Trigonal PVS2Se2 from first principles

PVS2Se2 was derived from BiVS2Se2 (P3m1; itself made from MoS2 by substitution) by replacing Bi by P.

PBE+D3(BJ): plane-wave DFT (our DFT code), gave the structure
r2SCAN+rVV10: meta-GGA DFT (our DFT code), at the PBE+D3(BJ) geometry
LDA: plane-wave DFT (VASP), at the PBE+D3(BJ) geometry

Computing times, on virtual CPUs of a shared Intel Xeon (Granite Rapids) server
Method | k-points | One run
PBE+D3(BJ) (our DFT code) | 14×14×3 | 2.3 min on 2 CPUs
LDA (VASP) | 14×14×3 | not given
r2SCAN+rVV10 (our DFT code) | 14×14×3 | 4.3 min on 1 CPU
One run is the wall time to compute the 6-atom cell from scratch, at fixed geometry with those k-points, plus any analysis of its bands, orbitals and charges, which differs between methods.

A machine-learned potential finds that this structure, once disturbed, distorts and gains at least 129 meV per atom. The density of states is a broadened average over interpolated bands, and can be 20% or more from the value at the Fermi level itself. The formation energy's elemental references include orthorhombic P and the S8 molecule. Bulk PVS2Se2 was computed with parallel spins. At its relaxed geometry under PBE+D3(BJ), the lower of two antiparallel starts ends within 15 meV per magnetic atom, so the true order is left open.

The crystal is trigonal (P3m1). Its primitive cell in extended XYZ format, in Å:
6
Lattice="3.1986 0 0 -1.5993 2.7701 0 0 0 12.4454" pbc="T T T"
S 1.599 0.923 4.627
S 0 0 10.924
V 0 0 3.205
Se 0 0 7.621
Se 1.599 0.923 1.544
P 1.599 0.923 9.415

Property | Method and value
Formation energy (eV/atom) | PBE+D3(BJ) gives −0.318
Spin moment per atom (μB) | PBE+D3(BJ) gives 0.14, r2SCAN+rVV10 gives 0.16, LDA gives 0.07
Volume per atom (Å³) | PBE+D3(BJ) gives 18.38
Density of states at E_F (states/eV per atom) | PBE+D3(BJ) gives 0.38, r2SCAN+rVV10 gives 0.22, LDA gives 0.61

It has no band gap in PBE+D3(BJ).